Relaxed structures: LaAgSeTe

In LaAgSeTe, every Ag atom was replaced by Na, Cu or Au. Each began in the structure of LaAgSeTe, and the atoms and the lattice relaxed within its symmetry.

LaAgSeTe (R-3m), relaxed in mBEEF (VASP):
{"group": "R-3m", "cell": {"a": 4.79, "c": 35.835}, "sites": [["Ag", "6c", 0, 0, 0.1939], ["La", "6c", 0, 0, 0.3895], ["Se", "6c", 0, 0, 0.3028], ["Te", "6c", 0, 0, 0.1141]]}

LaAgSeTe (R-3m), relaxed in r2SCAN+SOC (our DFT code):
{"group": "R-3m", "cell": {"a": 4.805, "c": 35.718}, "sites": [["Ag", "6c", 0, 0, 0.1945], ["La", "6c", 0, 0, 0.3896], ["Se", "6c", 0, 0, 0.3029], ["Te", "6c", 0, 0, 0.1135]]}

LaAgSeTe (R-3m), relaxed in r2SCANh (our DFT code):
{"group": "R-3m", "cell": {"a": 4.804, "c": 35.72}, "sites": [["Ag", "6c", 0, 0, 0.1943], ["La", "6c", 0, 0, 0.3894], ["Se", "6c", 0, 0, 0.3029], ["Te", "6c", 0, 0, 0.1134]]}

LaNaSeTe (R-3m), relaxed in PBEsol (our DFT code):
{"group": "R-3m", "cell": {"a": 4.923, "c": 35.53}, "sites": [["La", "6c", 0, 0, 0.3855], ["Na", "6c", 0, 0, 0.1964], ["Se", "6c", 0, 0, 0.302], ["Te", "6c", 0, 0, 0.1067]]}

LaNaSeTe (R-3m), relaxed in HSE06 (our DFT code):
{"group": "R-3m", "cell": {"a": 4.964, "c": 36.113}, "sites": [["La", "6c", 0, 0, 0.3855], ["Na", "6c", 0, 0, 0.1962], ["Se", "6c", 0, 0, 0.3022], ["Te", "6c", 0, 0, 0.1075]]}

LaCuSeTe (R-3m), relaxed in r2SCANh (our DFT code):
{"group": "R-3m", "cell": {"a": 4.644, "c": 35.404}, "sites": [["Cu", "6c", 0, 0, 0.1975], ["La", "6c", 0, 0, 0.3937], ["Se", "6c", 0, 0, 0.3026], ["Te", "6c", 0, 0, 0.1209]]}

LaCuSeTe (R-3m), relaxed in HSE06 (our DFT code):
{"group": "R-3m", "cell": {"a": 4.668, "c": 35.141}, "sites": [["Cu", "6c", 0, 0, 0.1976], ["La", "6c", 0, 0, 0.393], ["Se", "6c", 0, 0, 0.3028], ["Te", "6c", 0, 0, 0.12]]}

LaAuSeTe (R-3m), relaxed in PBEsol (our DFT code):
{"group": "R-3m", "cell": {"a": 4.679, "c": 36.512}, "sites": [["Au", "6c", 0, 0, 0.2231], ["La", "6c", 0, 0, 0.3904], ["Se", "6c", 0, 0, 0.3051], ["Te", "6c", 0, 0, 0.1212]]}

LaAuSeTe (R-3m), relaxed in mBEEF (VASP):
{"group": "R-3m", "cell": {"a": 4.664, "c": 40.264}, "sites": [["Au", "6c", 0, 0, 0.2279], ["La", "6c", 0, 0, 0.3872], ["Se", "6c", 0, 0, 0.3061], ["Te", "6c", 0, 0, 0.1137]]}

LaAuSeTe (R-3m), relaxed in r2SCAN+SOC (our DFT code):
{"group": "R-3m", "cell": {"a": 4.711, "c": 38.058}, "sites": [["Au", "6c", 0, 0, 0.2239], ["La", "6c", 0, 0, 0.3894], ["Se", "6c", 0, 0, 0.3053], ["Te", "6c", 0, 0, 0.1189]]}

LaAuSeTe (R-3m), relaxed in HSE06 (our DFT code):
{"group": "R-3m", "cell": {"a": 4.722, "c": 38.638}, "sites": [["Au", "6c", 0, 0, 0.2258], ["La", "6c", 0, 0, 0.3877], ["Se", "6c", 0, 0, 0.3059], ["Te", "6c", 0, 0, 0.1152]]}

LaAuSeTe (R-3m), held on the lattice of LaAgSeTe, relaxed in r2SCAN (our DFT code):
{"group": "R-3m", "cell": {"a": 4.805, "c": 35.72}, "sites": [["Au", "6c", 0, 0, 0.2173], ["La", "6c", 0, 0, 0.3902], ["Se", "6c", 0, 0, 0.304], ["Te", "6c", 0, 0, 0.1195]]}

LaAuSeTe (R-3m), held on the lattice of LaAgSeTe, relaxed in PBEsol (our DFT code):
{"group": "R-3m", "cell": {"a": 4.739, "c": 34.801}, "sites": [["Au", "6c", 0, 0, 0.219], ["La", "6c", 0, 0, 0.3914], ["Se", "6c", 0, 0, 0.304], ["Te", "6c", 0, 0, 0.1223]]}

LaAuSeTe (R-3m), held on the lattice of LaAgSeTe, relaxed in HSE06 (our DFT code):
{"group": "R-3m", "cell": {"a": 4.809, "c": 35.617}, "sites": [["Au", "6c", 0, 0, 0.218], ["La", "6c", 0, 0, 0.39], ["Se", "6c", 0, 0, 0.304], ["Te", "6c", 0, 0, 0.1191]]}
